Relaxed structures: Cd3Zn4Te7

In Cd3Zn4Te7, every Cd atom was replaced by Mg, Hg or Pb. Each began in the structure of Cd3Zn4Te7, and the atoms and the lattice relaxed within its symmetry.

Cd3Zn4Te7 (Cm), relaxed in PBEsol:
{"group": "Cm", "cell": {"a": 14.63, "b": 4.403, "c": 13.297, "beta": 95.91}, "sites": [["Cd", "2a", 0.2153, 0, 0.3525], ["Cd", "2a", 0.3571, 0, 0.9296], ["Cd", "2a", 0.4981, 0, 0.5067], ["Te", "2a", 0.0299, 0, 0.3863], ["Te", "2a", 0.1119, 0.5, 0.6899], ["Te", "2a", 0.1712, 0, 0.9658], ["Te", "2a", 0.2556, 0.5, 0.2356], ["Te", "2a", 0.3135, 0, 0.5449], ["Te", "2a", 0.3971, 0.5, 0.8126], ["Te", "2a", 0.4705, 0, 0.1129], ["Zn", "2a", 0.0734, 0, 0.7881], ["Zn", "2a", 0.1419, 0.5, 0.0686], ["Zn", "2a", 0.2834, 0.5, 0.6463], ["Zn", "2a", 0.4312, 0.5, 0.2102]]}

Cd3Zn4Te7 (Cm), relaxed in r2SCAN:
{"group": "Cm", "cell": {"a": 14.762, "b": 4.44, "c": 13.428, "beta": 95.93}, "sites": [["Cd", "2a", 0.2153, 0, 0.3523], ["Cd", "2a", 0.3571, 0, 0.9295], ["Cd", "2a", 0.498, 0, 0.5069], ["Te", "2a", 0.0297, 0, 0.3861], ["Te", "2a", 0.1121, 0.5, 0.6901], ["Te", "2a", 0.171, 0, 0.9658], ["Te", "2a", 0.2557, 0.5, 0.2351], ["Te", "2a", 0.3132, 0, 0.545], ["Te", "2a", 0.3973, 0.5, 0.8124], ["Te", "2a", 0.4706, 0, 0.113], ["Zn", "2a", 0.0735, 0, 0.7883], ["Zn", "2a", 0.1418, 0.5, 0.0686], ["Zn", "2a", 0.2833, 0.5, 0.6465], ["Zn", "2a", 0.4313, 0.5, 0.2102]]}

Mg3Zn4Te7 (Cm), relaxed in PBEsol:
{"group": "Cm", "cell": {"a": 14.593, "b": 4.381, "c": 13.285, "beta": 95.94}, "sites": [["Mg", "2a", 0.2147, 0, 0.3527], ["Mg", "2a", 0.3573, 0, 0.9288], ["Mg", "2a", 0.4979, 0, 0.5054], ["Te", "2a", 0.0307, 0, 0.3874], ["Te", "2a", 0.1114, 0.5, 0.6883], ["Te", "2a", 0.1722, 0, 0.9658], ["Te", "2a", 0.255, 0.5, 0.2375], ["Te", "2a", 0.3142, 0, 0.5435], ["Te", "2a", 0.3968, 0.5, 0.814], ["Te", "2a", 0.4696, 0, 0.1118], ["Zn", "2a", 0.0735, 0, 0.7882], ["Zn", "2a", 0.1418, 0.5, 0.0693], ["Zn", "2a", 0.2838, 0.5, 0.6465], ["Zn", "2a", 0.4312, 0.5, 0.2108]]}

Mg3Zn4Te7 (Cm), relaxed in r2SCAN:
{"group": "Cm", "cell": {"a": 14.688, "b": 4.414, "c": 13.352, "beta": 95.9}, "sites": [["Mg", "2a", 0.2146, 0, 0.353], ["Mg", "2a", 0.3574, 0, 0.9286], ["Mg", "2a", 0.4979, 0, 0.5047], ["Te", "2a", 0.0312, 0, 0.388], ["Te", "2a", 0.1109, 0.5, 0.6873], ["Te", "2a", 0.1729, 0, 0.9656], ["Te", "2a", 0.2545, 0.5, 0.2388], ["Te", "2a", 0.3149, 0, 0.5427], ["Te", "2a", 0.3964, 0.5, 0.8148], ["Te", "2a", 0.4691, 0, 0.1113], ["Zn", "2a", 0.0734, 0, 0.7881], ["Zn", "2a", 0.1419, 0.5, 0.0695], ["Zn", "2a", 0.2839, 0.5, 0.6463], ["Zn", "2a", 0.431, 0.5, 0.2112]]}

Hg3Zn4Te7 (Cm), relaxed in HSE06:
{"group": "Cm", "cell": {"a": 14.807, "b": 4.465, "c": 13.433, "beta": 95.94}, "sites": [["Hg", "2a", 0.2151, 0, 0.3525], ["Hg", "2a", 0.3572, 0, 0.9296], ["Hg", "2a", 0.4981, 0, 0.5065], ["Te", "2a", 0.0303, 0, 0.3868], ["Te", "2a", 0.1116, 0.5, 0.6895], ["Te", "2a", 0.1716, 0, 0.9659], ["Te", "2a", 0.2554, 0.5, 0.2364], ["Te", "2a", 0.3138, 0, 0.5445], ["Te", "2a", 0.3968, 0.5, 0.8128], ["Te", "2a", 0.4703, 0, 0.1129], ["Zn", "2a", 0.0732, 0, 0.7878], ["Zn", "2a", 0.1421, 0.5, 0.0686], ["Zn", "2a", 0.2832, 0.5, 0.6456], ["Zn", "2a", 0.4311, 0.5, 0.2104]]}

Hg3Zn4Te7 (Cm), relaxed in PBEsol:
{"group": "Cm", "cell": {"a": 14.641, "b": 4.413, "c": 13.292, "beta": 95.95}, "sites": [["Hg", "2a", 0.215, 0, 0.352], ["Hg", "2a", 0.3572, 0, 0.9299], ["Hg", "2a", 0.4979, 0, 0.5076], ["Te", "2a", 0.0296, 0, 0.3863], ["Te", "2a", 0.1121, 0.5, 0.6906], ["Te", "2a", 0.171, 0, 0.9659], ["Te", "2a", 0.256, 0.5, 0.2349], ["Te", "2a", 0.3128, 0, 0.5452], ["Te", "2a", 0.3972, 0.5, 0.8119], ["Te", "2a", 0.4711, 0, 0.1135], ["Zn", "2a", 0.0734, 0, 0.788], ["Zn", "2a", 0.1422, 0.5, 0.0683], ["Zn", "2a", 0.283, 0.5, 0.6459], ["Zn", "2a", 0.4314, 0.5, 0.2099]]}

Hg3Zn4Te7 (Cm), relaxed in r2SCAN:
{"group": "Cm", "cell": {"a": 14.766, "b": 4.446, "c": 13.423, "beta": 95.98}, "sites": [["Hg", "2a", 0.2149, 0, 0.3519], ["Hg", "2a", 0.3571, 0, 0.9301], ["Hg", "2a", 0.4979, 0, 0.508], ["Te", "2a", 0.0294, 0, 0.3861], ["Te", "2a", 0.1124, 0.5, 0.6909], ["Te", "2a", 0.1707, 0, 0.9659], ["Te", "2a", 0.2562, 0.5, 0.2344], ["Te", "2a", 0.3126, 0, 0.5452], ["Te", "2a", 0.3974, 0.5, 0.8116], ["Te", "2a", 0.4713, 0, 0.1136], ["Zn", "2a", 0.0734, 0, 0.7881], ["Zn", "2a", 0.1422, 0.5, 0.0684], ["Zn", "2a", 0.2831, 0.5, 0.646], ["Zn", "2a", 0.4315, 0.5, 0.21]]}

Pb3Zn4Te7 (Cm), unstable to distortion according to a learned potential, relaxed in PBEsol:
{"group": "Cm", "cell": {"a": 14.448, "b": 4.384, "c": 15.053, "beta": 91.08}, "sites": [["Pb", "2a", 0.0161, 0.5, 0.5116], ["Pb", "2a", 0.2156, 0, 0.3463], ["Pb", "2a", 0.3663, 0, 0.9324], ["Te", "2a", 0.0053, 0, 0.3682], ["Te", "2a", 0.1254, 0.5, 0.7116], ["Te", "2a", 0.1564, 0, 0.9642], ["Te", "2a", 0.2397, 0.5, 0.2095], ["Te", "2a", 0.3155, 0, 0.5575], ["Te", "2a", 0.4023, 0.5, 0.7989], ["Te", "2a", 0.4692, 0, 0.1275], ["Zn", "2a", 0.0863, 0, 0.7982], ["Zn", "2a", 0.1336, 0.5, 0.0606], ["Zn", "2a", 0.2952, 0.5, 0.6548], ["Zn", "2a", 0.4229, 0.5, 0.2086]]}

Pb3Zn4Te7 (Cm), unstable to distortion according to a learned potential, relaxed in r2SCAN:
{"group": "Cm", "cell": {"a": 14.654, "b": 4.42, "c": 15.194, "beta": 90.65}, "sites": [["Pb", "2a", 0.015, 0.5, 0.5108], ["Pb", "2a", 0.214, 0, 0.3446], ["Pb", "2a", 0.3652, 0, 0.9325], ["Te", "2a", 0.0048, 0, 0.3675], ["Te", "2a", 0.1266, 0.5, 0.7125], ["Te", "2a", 0.1559, 0, 0.9641], ["Te", "2a", 0.2405, 0.5, 0.2087], ["Te", "2a", 0.317, 0, 0.5592], ["Te", "2a", 0.4026, 0.5, 0.7998], ["Te", "2a", 0.4701, 0, 0.1277], ["Zn", "2a", 0.086, 0, 0.7979], ["Zn", "2a", 0.1333, 0.5, 0.0606], ["Zn", "2a", 0.2957, 0.5, 0.6564], ["Zn", "2a", 0.4233, 0.5, 0.2079]]}

Mg3Zn4Te7 (Cm), held on the lattice of Cd3Zn4Te7, relaxed in HSE06:
{"group": "Cm", "cell": {"a": 14.813, "b": 4.46, "c": 13.457, "beta": 95.91}, "sites": [["Mg", "2a", 0.2147, 0, 0.3533], ["Mg", "2a", 0.3574, 0, 0.9284], ["Mg", "2a", 0.4981, 0, 0.504], ["Te", "2a", 0.0316, 0, 0.3884], ["Te", "2a", 0.1105, 0.5, 0.6866], ["Te", "2a", 0.1734, 0, 0.9656], ["Te", "2a", 0.2541, 0.5, 0.2399], ["Te", "2a", 0.3156, 0, 0.5423], ["Te", "2a", 0.3961, 0.5, 0.8154], ["Te", "2a", 0.4686, 0, 0.1111], ["Zn", "2a", 0.0732, 0, 0.7878], ["Zn", "2a", 0.1419, 0.5, 0.0697], ["Zn", "2a", 0.2841, 0.5, 0.6459], ["Zn", "2a", 0.4307, 0.5, 0.2115]]}

Mg3Zn4Te7 (Cm), held on the lattice of Cd3Zn4Te7, relaxed in PBEsol:
{"group": "Cm", "cell": {"a": 14.63, "b": 4.403, "c": 13.297, "beta": 95.91}, "sites": [["Mg", "2a", 0.2148, 0, 0.3526], ["Mg", "2a", 0.3573, 0, 0.9286], ["Mg", "2a", 0.4978, 0, 0.5052], ["Te", "2a", 0.0307, 0, 0.3874], ["Te", "2a", 0.1114, 0.5, 0.6884], ["Te", "2a", 0.1721, 0, 0.9659], ["Te", "2a", 0.255, 0.5, 0.2376], ["Te", "2a", 0.3142, 0, 0.5436], ["Te", "2a", 0.3968, 0.5, 0.8141], ["Te", "2a", 0.4696, 0, 0.1119], ["Zn", "2a", 0.0736, 0, 0.7882], ["Zn", "2a", 0.1418, 0.5, 0.0692], ["Zn", "2a", 0.2838, 0.5, 0.6465], ["Zn", "2a", 0.4312, 0.5, 0.2107]]}

Mg3Zn4Te7 (Cm), held on the lattice of Cd3Zn4Te7, relaxed in r2SCAN:
{"group": "Cm", "cell": {"a": 14.763, "b": 4.44, "c": 13.429, "beta": 95.93}, "sites": [["Mg", "2a", 0.2147, 0, 0.3529], ["Mg", "2a", 0.3575, 0, 0.9284], ["Mg", "2a", 0.4979, 0, 0.5045], ["Te", "2a", 0.0312, 0, 0.3879], ["Te", "2a", 0.1109, 0.5, 0.6874], ["Te", "2a", 0.1729, 0, 0.9657], ["Te", "2a", 0.2545, 0.5, 0.2388], ["Te", "2a", 0.3149, 0, 0.5429], ["Te", "2a", 0.3965, 0.5, 0.8148], ["Te", "2a", 0.469, 0, 0.1113], ["Zn", "2a", 0.0734, 0, 0.7882], ["Zn", "2a", 0.1418, 0.5, 0.0696], ["Zn", "2a", 0.2839, 0.5, 0.6464], ["Zn", "2a", 0.431, 0.5, 0.2112]]}
